Relaxed structures: Cu2HgSiSe4

In Cu2HgSiSe4, one Hg atom in 4 was replaced by Sb or Tl. All runs used one cell of 32 atoms, in which the atoms and the lattice relaxed.

Sb substituting for Hg in Cu2HgSiSe4 (Pmn21), 1 in 4, relaxed in r2SCAN:
32
Lattice="0 6.6544 6.5499 0 -6.7323 6.6308 8.2623 -0.039 6.5904" pbc="T T T"
Si 0 -2.185 3.345
Cu 1.998 1.225 3.307
Se 0 2.382 3.944
Se 1.86 -1.077 4.126
Cu 2.075 -1.18 6.519
Hg 0 -4.232 6.595
Cu 6.23 -1.247 6.616
Si 4.284 2.123 6.607
Sb 0 1.827 7.01
Se 4.101 -2.338 7.185
Se 2.131 -5.64 7.515
Se 6.131 1.053 7.475
Se 0 4.495 7.53
Se 0 -1.749 7.612
Se 2.594 0.961 7.579
Hg 4.179 4.311 9.825
Hg 4.083 -2.383 9.866
Si 0 -2.173 9.915
Cu 2.068 1.124 9.936
Cu 6.264 1.186 9.897
Se 0 2.243 10.472
Se 6.402 -1.116 10.716
Se 1.849 -1.119 10.798
Se 6.413 5.574 10.758
Se 4.137 1.85 10.913
Se 4.126 -4.843 10.953
Cu 6.188 -1.219 13.109
Cu 2.032 -1.286 13.206
Si 3.978 2.084 13.197
Se 4.161 -2.377 13.775
Se 5.668 0.922 14.169
Cu 6.194 1.085 16.527

Sb substituting for Hg in Cu2HgSiSe4 (Pmn21), 1 in 4, relaxed in PBEsol:
32
Lattice="0 6.6151 6.4885 0 -6.6724 6.5481 8.1881 -0.0286 6.5183" pbc="T T T"
Si 0 -2.162 3.264
Cu 1.963 1.24 3.29
Se 0 2.345 4.038
Se 1.865 -1.051 4.054
Cu 2.05 -1.186 6.41
Hg 0 -4.127 6.494
Si 4.259 2.131 6.534
Cu 6.183 -1.198 6.563
Sb 0 1.714 6.999
Se 4.072 -2.279 7.1
Se 2.072 -5.573 7.443
Se 6.116 1.071 7.413
Se 0 4.461 7.402
Se 0 -1.661 7.526
Se 2.612 0.9 7.499
Hg 4.145 4.284 9.724
Hg 4.043 -2.36 9.754
Si 0 -2.146 9.841
Cu 2.041 1.127 9.802
Cu 6.225 1.211 9.808
Se 0 2.22 10.339
Se 6.323 -1.08 10.572
Se 1.859 -1.077 10.697
Se 6.329 5.567 10.668
Se 4.091 -4.803 10.795
Se 4.097 1.841 10.766
Cu 6.138 -1.215 12.928
Cu 2.005 -1.227 13.081
Si 3.929 2.103 13.053
Se 4.116 -2.307 13.619
Se 5.576 0.872 14.017
Cu 6.147 1.099 16.321

Tl substituting for Hg in Cu2HgSiSe4 (Pmn21), 1 in 4, relaxed in r2SCAN:
32
Lattice="0 6.7701 6.5853 0 -6.8041 6.6205 8.1628 -0.017 6.6029" pbc="T T T"
Si 0 -2.146 3.35
Cu 2.036 1.197 3.295
Se 0 2.383 3.766
Se 1.851 -1.063 4.209
Hg 0 -4.385 6.597
Cu 2.087 -1.227 6.598
Cu 6.117 -1.217 6.616
Si 4.13 2.148 6.661
Tl 0 2.204 6.655
Se 4.097 -2.402 7.238
Se 2.181 -5.715 7.494
Se 5.982 1.072 7.477
Se 0 -1.884 7.608
Se 2.442 0.95 7.604
Se 0 4.918 7.666
Hg 4.078 -2.387 9.913
Si 0 -2.188 9.901
Cu 6.127 1.18 9.898
Hg 4.085 4.4 9.895
Cu 2.032 1.164 9.968
Se 0 2.372 10.487
Se 1.833 -1.113 10.81
Se 6.312 -1.08 10.812
Se 6.329 5.674 10.792
Se 4.073 -4.853 10.977
Se 4.089 1.934 10.96
Cu 2.045 -1.234 13.219
Cu 6.075 -1.243 13.201
Si 4.033 2.131 13.264
Se 4.065 -2.419 13.841
Se 5.721 0.933 14.207
Cu 6.13 1.147 16.571

Tl substituting for Hg in Cu2HgSiSe4 (Pmn21), 1 in 4, relaxed in PBEsol:
32
Lattice="0 6.7294 6.5311 0 -6.7569 6.5596 8.0928 -0.0138 6.5453" pbc="T T T"
Si 0 -2.139 3.326
Cu 2.019 1.184 3.267
Se 0 2.336 3.763
Se 1.855 -1.045 4.174
Cu 2.061 -1.213 6.536
Hg 0 -4.355 6.553
Cu 6.054 -1.203 6.552
Si 4.09 2.147 6.601
Tl 0 2.241 6.62
Se 4.057 -2.353 7.177
Se 2.156 -5.692 7.435
Se 5.937 1.051 7.421
Se 0 -1.872 7.522
Se 2.388 0.941 7.534
Se 0 4.925 7.581
Hg 4.044 -2.38 9.83
Si 0 -2.18 9.823
Cu 6.074 1.17 9.813
Hg 4.048 4.363 9.815
Cu 2.008 1.156 9.877
Se 0 2.332 10.409
Se 1.838 -1.091 10.718
Se 6.238 -1.059 10.719
Se 6.255 5.652 10.704
Se 4.051 1.913 10.837
Se 4.042 -4.83 10.851
Cu 2.039 -1.217 13.097
Cu 6.032 -1.227 13.081
Si 4.003 2.133 13.147
Se 4.036 -2.367 13.722
Se 5.704 0.927 14.079
Cu 6.085 1.143 16.422
